Relaxed structures: Mo3Si

In Mo3Si, every Mo atom was replaced by V, Cr, Ta or Re. Each began in the structure of Mo3Si, and the atoms and the lattice relaxed within its symmetry.

Ta3Si (Pm-3n), held on the lattice of Mo3Si, relaxed in PBEsol:
{"group": "Pm-3n", "cell": {"a": 4.86}, "sites": [["Si", "2a", 0, 0, 0], ["Ta", "6c", 0, 0.5, 0.25]]}
